Monoclinic GdAgGe2O6 from first principles

The starting structure is that of LiScSi2O6 (C2/c), with Sc replaced by Gd, Li replaced by Ag, and Si replaced by Ge.

Method
VASP relaxed the atoms and the lattice in PBE+U, with PBE PAW potentials (O, Ge_d, Ag, Gd), a 520 eV cutoff, Gaussian smearing of 0.05 eV, U = 6 eV on Gd f and 3×3×4 k-points along the computed cell's own vectors. The spins are collinear and spin–orbit coupling is left out, so no moment has an orbital part. An atom's moment is the part within a sphere round it, so the atoms' moments needn't add up to the cell's. In a test, a search of spin orders like the one below ended with antiparallel spins for three in four known antiferromagnets, and with parallel ones for seven in eight ferromagnets.

Computing times, on virtual CPUs of a shared server
Method | k-points | Work | Runs | Total CPU time
PBE+U (VASP) | 3×3×4 | 1 cell of 20 atoms, relaxed | 3 | 86 min
A total includes any relaxation, mostly from another method's geometry, and further runs for band edges, spin states, other properties or references, whose cells and meshes can differ.

The PBE+U formation energy is against the pure elements, each relaxed by the same method. It includes the fitted corrections of Wang et al. (2021) that the Materials Project uses: −0.687 eV for each O. In a test on known compounds, such values lay typically 0.05 eV per atom from measured enthalpies, and over 0.18 in one case of ten. It doesn't show whether the crystal is stable against other compounds.

Structure
The crystal is monoclinic (C2/c). Its 20-atom cell in JSON:
{"lattice_angstrom": [[5.3293, -5.0452, 0.1468], [5.3293, 5.0452, 0.1468], [-1.899, 0.0, 5.4005]], "species": ["O", "O", "O", "O", "O", "O", "O", "O", "O", "O", "O", "O", "Ge", "Ge", "Ge", "Ge", "Ag", "Ag", "Gd", "Gd"], "fractional": [[0.3951, 0.3279, 0.0096], [0.3279, 0.3951, 0.5096], [0.6049, 0.6721, 0.9904], [0.6721, 0.6049, 0.4904], [0.8119, 0.9392, 0.8548], [0.133, 0.6015, 0.8532], [0.1881, 0.0608, 0.1452], [0.9392, 0.8119, 0.3548], [0.0608, 0.1881, 0.6452], [0.867, 0.3985, 0.1468], [0.6015, 0.133, 0.3532], [0.3985, 0.867, 0.6468], [0.7806, 0.6236, 0.2433], [0.2194, 0.3764, 0.7567], [0.6236, 0.7806, 0.7433], [0.3764, 0.2194, 0.2567], [0.2941, 0.7059, 0.25], [0.7059, 0.2941, 0.75], [0.8839, 0.1161, 0.25], [0.1161, 0.8839, 0.75]]}

Spin moments in μB, in the same order of atoms:
PBE+U: 0.00 0.00 0.00 0.00 −0.01 −0.01 −0.01 −0.01 −0.01 −0.01 −0.01 −0.01 0.00 0.00 0.00 0.00 0.00 0.00 6.84 6.84

Results
Property | Method and value
Net spin moment of the 20-atom cell | PBE+U gives 14.00 μB
Formation energy | PBE+U gives −2.305 eV/atom
Volume | PBE+U gives 14.66 Å³ per atom

In PBE+U the state given has parallel spins, and a gap at the computed k-points. Its spins started with sizes of 7 μB on Gd. The crystal was first relaxed from a start with parallel spins, and one other pattern of signs was then tried at that geometry. The first state is the one given. The other had antiparallel spins that cancel, and lay within 1 meV per atom of Gd of it, above or below. So small a difference leaves the true order open. The relaxation kept the symmetry of the atoms and their starting spins. Any distortions of under 0.02 Å were then averaged out.